Relaxed structures: NbTi

In NbTi, every Nb atom was replaced by Ge or Mo. Each began in the structure of NbTi, and the atoms and the lattice relaxed within its symmetry.

GeTi (Pm-3m), unstable to distortion according to a learned potential, relaxed in PBEsol (GPAW):
{"group": "Pm-3m", "cell": {"a": 3.153}, "sites": [["Ge", "1a", 0, 0, 0], ["Ti", "1b", 0.5, 0.5, 0.5]]}

MoTi (Pm-3m), held on the lattice of NbTi, relaxed in PBEsol (GPAW):
{"group": "Pm-3m", "cell": {"a": 3.223}, "sites": [["Mo", "1a", 0, 0, 0], ["Ti", "1b", 0.5, 0.5, 0.5]]}
